Relaxed structures: CoPt3Si4

Shear strain was applied to CoPt3Si4 between [010] and [001]. The strain is the decrease of the right angle between them, in hundredths of a radian. Indices refer to the conventional cell of the ordered crystal (Pm). Only the atoms relaxed in the strained cells.

CoPt3Si4 (Pm), +1.5% shear strain between [010] and [001], relaxed in PBEsol (Quantum ESPRESSO):
8
Lattice="-0.0003 -0.0374 5.3846 3.5121 0.0264 0 0.0441 5.887 0.0002" pbc="T T T"
Co 3.546 4.746 0.019
Si 3.523 2.569 0.886
Si 1.781 5.319 1.624
Pt 1.777 1.805 2.704
Pt 3.538 4.113 2.721
Si 0.017 0.408 3.705
Si 1.788 3.507 4.505
Pt 1.765 1.062 5.376

CoPt3Si4 (Pm), +3% shear strain between [010] and [001], relaxed in PBEsol (Quantum ESPRESSO):
8
Lattice="-0.0006 -0.0374 5.3846 3.5121 0.0528 0 0.0881 5.887 0.0002" pbc="T T T"
Co 3.58 4.773 0.019
Si 3.535 2.596 0.887
Si 1.806 5.332 1.622
Pt 1.797 1.818 2.704
Pt 3.564 4.139 2.721
Si 0.034 0.408 3.706
Si 1.821 3.521 4.504
Pt 1.774 1.076 5.377

CoPt3Si4 (Pm), +4.5% shear strain between [010] and [001], relaxed in PBEsol (Quantum ESPRESSO):
8
Lattice="-0.0008 -0.0374 5.3846 3.5121 0.0792 0 0.1322 5.887 0.0002" pbc="T T T"
Co 3.613 4.798 0.019
Si 3.545 2.622 0.889
Si 1.832 5.345 1.621
Pt 1.82 1.831 2.703
Pt 3.59 4.166 2.721
Si 0.052 0.408 3.707
Si 1.852 3.533 4.504
Pt 1.781 1.09 5.376
